Computed properties of InBNSb (R3m)

This crystal was modelled from InBNP (R3m; itself made from BN by substitution) by replacing P by Sb.

Structure relaxed by PBEsol in our DFT code. Relaxed separately: the machine-learned potential PET-OMat-S.

Computing times, on virtual CPUs of a shared Intel Xeon (Granite Rapids) server
Method | k-points | One run
PBEsol (our DFT code) | 12×12×12 | 66 s on 1 CPU
r2SCAN (VASP) | 12×12×12 | not given
HSE06 (our DFT code) | 7×7×7 | 2.5 min on 2 CPUs
PET-OMat-S | n/a | under 1 s on 1 CPU
One run is the wall time to compute the 4-atom cell from scratch, at fixed geometry with those k-points, plus any analysis of its bands, orbitals and charges, which differs between methods.

The density of states is a broadened average over interpolated bands, and can be 20% or more from the value at the Fermi level itself.

The crystal is trigonal (R3m). Its primitive cell in POSCAR format:
InBNSb
1.0
1.8084 3.1323 0
-1.8084 3.1323 0
0 -2.0882 6.0299
B N Sb In
1 1 1 1
Direct
0.523 0.523 0.5689
0.6067 0.6067 0.8202
0.1381 0.1381 0.4142
0.9823 0.9823 0.9468

At 0 K, PBEsol finds no imaginary vibration at the zone centre. In PBEsol it is unstable against its elements.

Formation energy (eV/atom): PBEsol gives 0.090, PET-OMat-S gives 0.096
Volume per atom (Å³): PBEsol gives 17.08, PET-OMat-S gives 17.74
Bulk modulus (GPa): PBEsol gives 96, PET-OMat-S gives 83
Density of states at E_F (states/eV per atom): PBEsol gives 0.13
Shear modulus (GPa): PBEsol gives 47, PET-OMat-S gives 43
Highest phonon at Γ (cm⁻¹): PBEsol gives 891, PET-OMat-S gives 861

It has no band gap in PBEsol.